Relaxed structures from a DFT study of Pt on C's site in C (Fd-3m)

They can include metastable forms, forms that only their symmetry keeps from distorting, and reference structures, such as a clean host or a free molecule. Many lattices were held, and may come from another functional.

A supercell with the defect (63 C and 1 Pt atoms, charge -1, net moment 3 μB), relaxed in r2SCAN:
64
Lattice="0 0 7.1222 0 -7.1222 0 7.1222 0 0" pbc="T T T"
Pt 0.445 -6.677 0.445
C 4.006 -6.677 0.445
C 2.266 -4.857 0.421
C 0.445 -3.116 0.445
C 4.006 -3.116 0.445
C 5.747 -1.375 0.421
C 5.747 -4.857 0.469
C 2.266 -1.375 0.469
C 3.121 -5.788 1.334
C 1.334 -4.002 1.334
C 4.868 -3.978 1.331
C 3.144 -2.254 1.331
C 6.679 -2.23 1.334
C 4.892 -0.444 1.334
C 6.486 -5.596 1.526
C 1.526 -0.636 1.526
C 3.999 -4.895 2.227
C 2.227 -3.124 2.227
C 5.785 -3.108 2.227
C 4.014 -1.337 2.227
C 2.266 -6.701 2.265
C 5.747 -6.653 2.265
C 0.421 -4.857 2.265
C 0.469 -1.375 2.265
C 1.334 -5.788 3.121
C 4.868 -5.792 3.144
C 3.113 -4.009 3.113
C 6.682 -3.978 3.144
C 1.331 -2.254 3.144
C 4.9 -2.223 3.113
C 3.144 -0.44 3.144
C 6.679 -0.444 3.121
C 0.445 -6.677 4.006
C 4.006 -6.677 4.006
C 2.227 -4.895 3.998
C 5.785 -4.895 4.014
C 0.445 -3.116 4.006
C 4.006 -3.116 4.006
C 2.227 -1.337 4.014
C 5.785 -1.337 3.998
C 3.144 -5.792 4.868
C 6.679 -5.788 4.892
C 1.331 -3.978 4.868
C 4.9 -4.009 4.9
C 6.682 -2.254 4.868
C 3.113 -2.223 4.9
C 1.334 -0.444 4.892
C 4.868 -0.44 4.868
C 2.266 -6.653 5.747
C 5.747 -6.701 5.747
C 0.469 -4.857 5.747
C 0.421 -1.375 5.747
C 4.014 -4.895 5.785
C 2.227 -3.108 5.785
C 5.785 -3.124 5.785
C 3.999 -1.337 5.785
C 1.526 -5.596 6.486
C 6.486 -0.636 6.486
C 4.892 -5.788 6.679
C 3.144 -3.978 6.682
C 6.679 -4.002 6.679
C 4.868 -2.254 6.682
C 1.334 -2.23 6.678
C 3.121 -0.444 6.678

A supercell with the defect (215 C and 1 Pt atoms, charge -1, net moment 3 μB), relaxed in r2SCAN:
216
Lattice="0 0 10.6834 0 -10.6834 0 10.6834 0 0" pbc="T T T"
Pt 0.445 -10.238 0.446
C 4.012 -10.238 0.445
C 7.562 -10.238 0.445
C 5.787 -8.455 0.445
C 2.273 -8.41 0.42
C 0.445 -6.671 0.445
C 4.028 -6.656 0.442
C 7.546 -6.656 0.449
C 2.228 -4.897 0.445
C 5.787 -4.897 0.445
C 9.345 -4.897 0.445
C 0.445 -3.122 0.445
C 4.028 -3.138 0.449
C 7.546 -3.138 0.442
C 9.301 -1.383 0.42
C 5.787 -1.338 0.445
C 9.301 -8.411 0.47
C 2.273 -1.383 0.47
C 3.127 -9.349 1.335
C 6.673 -9.345 1.338
C 1.334 -7.556 1.335
C 4.9 -7.562 1.336
C 8.416 -7.526 1.337
C 3.121 -5.783 1.336
C 6.668 -5.777 1.335
C 10.236 -5.782 1.338
C 1.338 -4.011 1.338
C 4.906 -4.016 1.335
C 8.452 -4.01 1.336
C 3.158 -2.268 1.337
C 6.673 -2.231 1.336
C 10.239 -2.237 1.335
C 4.901 -0.448 1.338
C 8.447 -0.444 1.335
C 10.043 -9.153 1.53
C 1.531 -0.641 1.531
C 5.787 -10.238 2.228
C 4.01 -8.458 2.225
C 7.55 -8.449 2.235
C 2.225 -6.674 2.225
C 5.785 -6.673 2.228
C 9.339 -6.66 2.235
C 0.445 -4.897 2.228
C 4.01 -4.899 2.228
C 7.564 -4.894 2.228
C 2.235 -3.134 2.235
C 5.789 -3.12 2.228
C 9.348 -3.119 2.225
C 4.024 -1.345 2.235
C 7.564 -1.335 2.225
C 2.273 -10.263 2.273
C 9.301 -10.213 2.273
C 0.42 -8.411 2.273
C 0.47 -1.383 2.273
C 1.334 -9.349 3.127
C 4.9 -9.347 3.121
C 3.115 -7.568 3.115
C 6.67 -7.562 3.121
C 1.336 -5.783 3.121
C 4.896 -5.787 3.117
C 8.453 -5.779 3.121
C 3.121 -4.014 3.121
C 6.678 -4.006 3.117
C 10.237 -4.01 3.121
C 4.904 -2.231 3.121
C 8.458 -2.225 3.115
C 6.673 -0.446 3.121
C 10.239 -0.444 3.127
C 8.416 -9.347 3.158
C 10.237 -7.526 3.158
C 1.336 -2.267 3.158
C 3.158 -0.446 3.158
C 0.445 -10.238 4.012
C 4.028 -10.241 4.027
C 7.546 -10.235 4.028
C 2.225 -8.458 4.009
C 5.785 -8.455 4.01
C 9.339 -8.449 4.023
C 0.442 -6.656 4.028
C 4.006 -6.678 4.006
C 7.565 -6.674 4.009
C 2.229 -4.899 4.01
C 5.787 -4.897 4.007
C 9.345 -4.894 4.01
C 0.448 -3.138 4.027
C 4.009 -3.119 4.009
C 7.568 -3.116 4.006
C 2.235 -1.345 4.024
C 5.789 -1.338 4.01
C 9.348 -1.335 4.009
C 3.121 -9.347 4.901
C 6.668 -9.348 4.906
C 10.236 -9.345 4.901
C 1.336 -7.562 4.9
C 4.896 -7.566 4.896
C 8.453 -7.562 4.904
C 3.117 -5.787 4.896
C 6.676 -5.786 4.898
C 10.238 -5.777 4.906
C 1.335 -4.016 4.906
C 4.898 -4.007 4.898
C 8.456 -4.006 4.896
C 3.121 -2.231 4.904
C 6.678 -2.227 4.896
C 10.237 -2.231 4.901
C 1.338 -0.448 4.901
C 4.906 -0.445 4.906
C 8.452 -0.446 4.9
C 2.228 -10.238 5.787
C 5.787 -10.238 5.787
C 9.345 -10.238 5.787
C 0.445 -8.455 5.787
C 4.01 -8.455 5.784
C 7.564 -8.455 5.789
C 2.229 -6.673 5.784
C 5.787 -6.676 5.787
C 9.345 -6.673 5.789
C 0.445 -4.897 5.787
C 4.007 -4.897 5.787
C 7.566 -4.897 5.787
C 2.228 -3.12 5.789
C 5.787 -3.117 5.787
C 9.345 -3.12 5.784
C 0.445 -1.338 5.787
C 4.01 -1.338 5.789
C 7.564 -1.338 5.784
C 1.338 -9.345 6.673
C 4.906 -9.348 6.668
C 8.452 -9.347 6.673
C 3.121 -7.562 6.67
C 6.678 -7.566 6.678
C 10.237 -7.562 6.673
C 1.335 -5.777 6.668
C 4.898 -5.786 6.676
C 8.456 -5.787 6.678
C 3.117 -4.005 6.678
C 6.676 -4.007 6.676
C 10.238 -4.016 6.668
C 1.336 -2.231 6.673
C 4.896 -2.227 6.678
C 8.453 -2.231 6.67
C 3.121 -0.445 6.673
C 6.667 -0.445 6.668
C 10.236 -0.448 6.673
C 4.028 -10.234 7.546
C 7.546 -10.241 7.546
C 2.235 -8.449 7.55
C 0.448 -6.656 7.546
C 0.441 -3.138 7.546
C 9.339 -1.345 7.55
C 0.445 -10.238 7.562
C 5.789 -8.455 7.563
C 9.348 -8.458 7.564
C 4.009 -6.674 7.564
C 7.568 -6.678 7.568
C 2.228 -4.894 7.564
C 5.787 -4.897 7.566
C 9.345 -4.899 7.563
C 4.006 -3.116 7.568
C 7.565 -3.119 7.564
C 2.225 -1.335 7.564
C 5.784 -1.338 7.564
C 3.158 -9.347 8.416
C 10.239 -9.349 8.446
C 1.336 -7.525 8.416
C 10.237 -2.268 8.416
C 1.334 -0.444 8.447
C 8.416 -0.446 8.416
C 6.673 -9.347 8.453
C 4.904 -7.562 8.453
C 8.458 -7.568 8.459
C 3.121 -5.779 8.453
C 6.678 -5.787 8.456
C 10.237 -5.783 8.453
C 1.336 -4.01 8.453
C 4.896 -4.005 8.456
C 8.453 -4.014 8.453
C 3.115 -2.225 8.459
C 6.669 -2.231 8.453
C 4.9 -0.445 8.453
C 9.301 -10.263 9.3
C 2.273 -10.213 9.301
C 5.787 -10.238 9.345
C 7.564 -8.458 9.348
C 0.47 -8.41 9.3
C 4.024 -8.449 9.339
C 2.235 -6.66 9.339
C 5.789 -6.673 9.345
C 9.348 -6.674 9.348
C 0.445 -4.897 9.345
C 4.01 -4.894 9.345
C 7.564 -4.899 9.345
C 2.225 -3.119 9.348
C 5.784 -3.12 9.345
C 9.339 -3.134 9.339
C 0.42 -1.383 9.301
C 4.009 -1.335 9.348
C 7.55 -1.345 9.339
C 1.531 -9.152 10.042
C 10.043 -0.641 10.042
C 4.901 -9.345 10.236
C 8.447 -9.349 10.239
C 6.673 -7.562 10.238
C 10.239 -7.556 10.239
C 3.158 -7.525 10.237
C 1.338 -5.782 10.236
C 4.906 -5.777 10.238
C 8.452 -5.783 10.238
C 3.121 -4.01 10.238
C 6.667 -4.016 10.238
C 10.236 -4.011 10.236
C 8.416 -2.267 10.237
C 1.334 -2.236 10.239
C 4.9 -2.231 10.238
C 3.127 -0.444 10.239
C 6.672 -0.448 10.236

A supercell with the defect (63 C and 1 Pt atoms, charge -1, net moment 3 μB), relaxed in HSE06 with r2SCAN's correction to the forces for the k-mesh:
64
Lattice="0 0 7.0868 0 -7.0868 0 7.0868 0 0" pbc="T T T"
Pt 0.445 -6.646 0.441
C 3.987 -6.645 0.442
C 2.256 -4.832 0.42
C 0.444 -3.101 0.442
C 3.987 -3.101 0.442
C 5.718 -1.37 0.42
C 5.718 -4.833 0.464
C 2.256 -1.37 0.464
C 3.103 -5.759 1.328
C 1.327 -3.981 1.328
C 4.843 -3.957 1.325
C 3.128 -2.242 1.325
C 6.644 -2.218 1.328
C 4.867 -0.441 1.328
C 6.452 -5.566 1.521
C 1.52 -0.634 1.522
C 3.98 -4.871 2.215
C 2.217 -3.108 2.215
C 5.757 -3.094 2.215
C 3.994 -1.331 2.215
C 2.256 -6.666 2.255
C 5.718 -6.623 2.254
C 0.422 -4.833 2.254
C 0.465 -1.37 2.255
C 1.327 -5.759 3.105
C 4.843 -5.762 3.129
C 3.097 -3.988 3.099
C 6.647 -3.957 3.129
C 1.324 -2.242 3.13
C 4.874 -2.211 3.099
C 3.128 -0.438 3.13
C 6.644 -0.441 3.105
C 0.444 -6.645 3.986
C 3.987 -6.645 3.986
C 2.217 -4.871 3.979
C 5.757 -4.871 3.992
C 0.444 -3.101 3.986
C 3.987 -3.101 3.986
C 2.217 -1.331 3.993
C 5.757 -1.331 3.979
C 3.128 -5.762 4.845
C 1.324 -3.957 4.845
C 6.647 -2.242 4.845
C 4.843 -0.438 4.845
C 6.644 -5.759 4.869
C 4.874 -3.988 4.876
C 3.097 -2.211 4.876
C 1.327 -0.441 4.869
C 5.718 -6.666 5.717
C 2.256 -6.623 5.717
C 0.465 -4.832 5.717
C 0.422 -1.37 5.717
C 3.994 -4.871 5.756
C 2.217 -3.094 5.756
C 5.757 -3.108 5.756
C 3.98 -1.331 5.756
C 1.52 -5.564 6.453
C 6.45 -0.634 6.453
C 4.867 -5.759 6.646
C 3.128 -3.957 6.649
C 6.644 -3.981 6.646
C 1.327 -2.218 6.646
C 4.843 -2.242 6.649
C 3.104 -0.441 6.646

A supercell with the defect (63 C and 1 Pt atoms, charge -1, net moment 3 μB), relaxed in PBEsol with r2SCAN's correction to the forces for the k-mesh:
64
Lattice="0 0 7.1099 0 -7.1099 0 7.1099 0 0" pbc="T T T"
Pt 0.445 -6.666 0.444
C 4 -6.666 0.444
C 2.262 -4.849 0.423
C 0.445 -3.111 0.444
C 4 -3.112 0.444
C 5.738 -1.374 0.423
C 5.738 -4.85 0.464
C 2.262 -1.374 0.464
C 3.114 -5.777 1.333
C 1.331 -3.994 1.333
C 4.859 -3.97 1.33
C 3.138 -2.249 1.331
C 6.666 -2.225 1.333
C 4.883 -0.442 1.333
C 6.472 -5.583 1.526
C 1.525 -0.636 1.526
C 3.993 -4.888 2.222
C 2.224 -3.119 2.223
C 5.776 -3.104 2.222
C 4.007 -1.335 2.223
C 2.262 -6.687 2.261
C 5.738 -6.646 2.26
C 0.425 -4.85 2.26
C 0.466 -1.374 2.261
C 1.331 -5.777 3.116
C 4.859 -5.78 3.14
C 3.107 -4.001 3.109
C 6.668 -3.97 3.14
C 1.329 -2.249 3.14
C 4.89 -2.218 3.109
C 3.138 -0.44 3.14
C 6.666 -0.442 3.116
C 0.445 -6.666 3.999
C 4 -6.666 3.998
C 2.224 -4.887 3.991
C 5.776 -4.888 4.006
C 0.444 -3.112 3.998
C 4 -3.112 3.998
C 2.224 -1.336 4.006
C 5.776 -1.335 3.991
C 3.138 -5.779 4.861
C 6.666 -5.777 4.885
C 1.329 -3.97 4.861
C 4.89 -4.001 4.891
C 3.107 -2.218 4.892
C 6.668 -2.249 4.861
C 1.331 -0.442 4.885
C 4.859 -0.44 4.861
C 5.738 -6.687 5.736
C 2.262 -6.645 5.736
C 0.466 -4.849 5.736
C 0.424 -1.373 5.736
C 4.007 -4.887 5.774
C 2.224 -3.104 5.774
C 5.776 -3.119 5.774
C 3.993 -1.336 5.774
C 1.525 -5.584 6.474
C 6.472 -0.636 6.474
C 4.883 -5.777 6.667
C 3.138 -3.97 6.67
C 6.666 -3.994 6.667
C 1.331 -2.225 6.668
C 4.859 -2.249 6.67
C 3.114 -0.442 6.668
